Relaxed structures: In4PAsSb2

One point defect at a time was put into In4PAsSb2: As vacancy; P-on-As antisite. The perfect cell has 32 atoms. Its lattice was held, and the atoms relaxed.

In4PAsSb2 (R3m), relaxed in r2SCAN (VASP):
{"group": "R3m", "cell": {"a": 4.442, "c": 43.66}, "sites": [["As", "3a", 0, 0, 0.1874], ["In", "3a", 0, 0, 0.0038], ["In", "3a", 0, 0, 0.2479], ["In", "3a", 0, 0, 0.5018], ["In", "3a", 0, 0, 0.7459], ["P", "3a", 0, 0, 0.6873], ["Sb", "3a", 0, 0, 0.4369], ["Sb", "3a", 0, 0, 0.9388]]}

A neutral As vacancy in In4PAsSb2 (R3m), 32-atom cell, relaxed in r2SCAN (VASP):
{"group": "R3m", "cell": {"a": 8.884, "c": 43.66}, "sites": [["As", "9b", 0.1683, 0.3366, 0.1438], ["In", "3a", 0, 0, 0.2545], ["In", "3a", 0, 0, 0.4975], ["In", "3a", 0, 0, 0.7733], ["In", "3a", 0, 0, 0.9966], ["In", "9b", 0.1673, 0.3347, 0.828], ["In", "9b", 0.1676, 0.3351, 0.5868], ["In", "9b", 0.1693, 0.3387, 0.3309], ["In", "9b", 0.1717, 0.3434, 0.0828], ["P", "3a", 0, 0, 0.3145], ["P", "9b", 0.167, 0.334, 0.6456], ["Sb", "3a", 0, 0, 0.0613], ["Sb", "3a", 0, 0, 0.5625], ["Sb", "9b", 0.0001, 0.5001, 0.5609], ["Sb", "9b", 0.182, 0.364, 0.397]]}

A neutral As vacancy in In4PAsSb2 (R3m), 32-atom cell, relaxed in PBEsol (VASP):
{"group": "R3m", "cell": {"a": 8.84, "c": 43.46}, "sites": [["As", "9b", 0.0037, 0.5018, 0.19], ["In", "3a", 0, 0, 0.0032], ["In", "3a", 0, 0, 0.2208], ["In", "3a", 0, 0, 0.5029], ["In", "3a", 0, 0, 0.745], ["In", "9b", 0.0029, 0.5015, 0.7465], ["In", "9b", 0.0059, 0.5029, 0.0024], ["In", "9b", 0.0156, 0.5078, 0.2511], ["In", "9b", 0.1676, 0.3351, 0.8396], ["P", "3a", 0, 0, 0.685], ["P", "9b", 0.0011, 0.5006, 0.6877], ["Sb", "3a", 0, 0, 0.4377], ["Sb", "3a", 0, 0, 0.9384], ["Sb", "9b", 0.0011, 0.5006, 0.4397], ["Sb", "9b", 0.0443, 0.5221, 0.9362]]}

A neutral P-on-As antisite in In4PAsSb2 (R3m), 32-atom cell, relaxed in r2SCAN (VASP):
{"group": "R3m", "cell": {"a": 8.884, "c": 43.66}, "sites": [["As", "9b", 0.0004, 0.5002, 0.8126], ["In", "3a", 0, 0, 0.2536], ["In", "3a", 0, 0, 0.4979], ["In", "3a", 0, 0, 0.7537], ["In", "3a", 0, 0, 0.9963], ["In", "9b", 0.0002, 0.5001, 0.2541], ["In", "9b", 0.0063, 0.5031, 0.4977], ["In", "9b", 0.1669, 0.3338, 0.3297], ["In", "9b", 0.1669, 0.3338, 0.0854], ["P", "3a", 0, 0, 0.3125], ["P", "3a", 0, 0, 0.8127], ["P", "9b", 0.1667, 0.3334, 0.646], ["Sb", "3a", 0, 0, 0.0612], ["Sb", "3a", 0, 0, 0.5629], ["Sb", "9b", 0.0011, 0.5005, 0.5628], ["Sb", "9b", 0.1676, 0.3352, 0.3948]]}

A neutral P-on-As antisite in In4PAsSb2 (R3m), 32-atom cell, relaxed in PBEsol (VASP):
{"group": "R3m", "cell": {"a": 8.84, "c": 43.46}, "sites": [["As", "9b", 0.1669, 0.3339, 0.5207], ["In", "3a", 0, 0, 0.0038], ["In", "3a", 0, 0, 0.2462], ["In", "3a", 0, 0, 0.5021], ["In", "3a", 0, 0, 0.7463], ["In", "9b", 0.0004, 0.5002, 0.0038], ["In", "9b", 0.0006, 0.5003, 0.248], ["In", "9b", 0.1668, 0.3335, 0.0791], ["In", "9b", 0.17, 0.34, 0.8356], ["P", "3a", 0, 0, 0.1873], ["P", "3a", 0, 0, 0.6873], ["P", "9b", 0.0001, 0.5001, 0.6871], ["Sb", "3a", 0, 0, 0.4371], ["Sb", "3a", 0, 0, 0.9389], ["Sb", "9b", 0.0021, 0.5011, 0.9387], ["Sb", "9b", 0.1673, 0.3345, 0.7706]]}
